Relaxed structures: NiGe

Biaxial strain was applied to NiGe in the (001) plane. Positive strain is tensile. The atoms and the rest of the lattice relaxed, so that the only stress is the imposed one.

NiGe (Pnma), relaxed in vdW-DF-C09 (SIESTA):
{"group": "Pnma", "cell": {"a": 5.376, "b": 3.459, "c": 5.763}, "sites": [["Ge", "4c", 0.1862, 0.25, 0.412], ["Ni", "4c", 0.007, 0.25, 0.813]]}

NiGe (Pnma), +1% biaxial strain in the (001) plane, relaxed in PBEsol (VASP):
{"group": "Pnma", "cell": {"a": 5.374, "b": 3.473, "c": 5.669}, "sites": [["Ge", "4c", 0.1888, 0.25, 0.4092], ["Ni", "4c", 0.0073, 0.25, 0.8118]]}

NiGe (Pnma), +1% biaxial strain in the (001) plane, relaxed in vdW-DF-C09 (SIESTA):
{"group": "Pnma", "cell": {"a": 5.431, "b": 3.492, "c": 5.699}, "sites": [["Ge", "4c", 0.1869, 0.25, 0.4098], ["Ni", "4c", 0.0073, 0.25, 0.8136]]}

NiGe (Pnma), +2% biaxial strain in the (001) plane, relaxed in PBEsol (VASP):
{"group": "Pnma", "cell": {"a": 5.427, "b": 3.508, "c": 5.603}, "sites": [["Ge", "4c", 0.1888, 0.25, 0.4068], ["Ni", "4c", 0.0076, 0.25, 0.8127]]}

NiGe (Pnma), +2% biaxial strain in the (001) plane, relaxed in vdW-DF-C09 (SIESTA):
{"group": "Pnma", "cell": {"a": 5.484, "b": 3.527, "c": 5.636}, "sites": [["Ge", "4c", 0.1868, 0.25, 0.4075], ["Ni", "4c", 0.0079, 0.25, 0.8142]]}

NiGe (Pnma), +3% biaxial strain in the (001) plane, relaxed in PBEsol (VASP):
{"group": "Pnma", "cell": {"a": 5.48, "b": 3.542, "c": 5.534}, "sites": [["Ge", "4c", 0.1887, 0.25, 0.4043], ["Ni", "4c", 0.0078, 0.25, 0.8136]]}

NiGe (Pnma), +3% biaxial strain in the (001) plane, relaxed in vdW-DF-C09 (SIESTA):
{"group": "Pnma", "cell": {"a": 5.538, "b": 3.562, "c": 5.564}, "sites": [["Ge", "4c", 0.1873, 0.25, 0.4046], ["Ni", "4c", 0.0079, 0.25, 0.8148]]}

NiGe (Pnma), +3% biaxial strain in the (001) plane, other dimensions held, relaxed in PBEsol (VASP):
{"group": "Pnma", "cell": {"a": 5.48, "b": 3.542, "c": 5.736}, "sites": [["Ge", "4c", 0.1917, 0.25, 0.4088], ["Ni", "4c", 0.0052, 0.25, 0.8097]]}

NiGe (Pnma), +3% biaxial strain in the (001) plane, other dimensions held, relaxed in vdW-DF-C09 (SIESTA):
{"group": "Pnma", "cell": {"a": 5.538, "b": 3.562, "c": 5.763}, "sites": [["Ge", "4c", 0.1894, 0.25, 0.4085], ["Ni", "4c", 0.0047, 0.25, 0.8117]]}
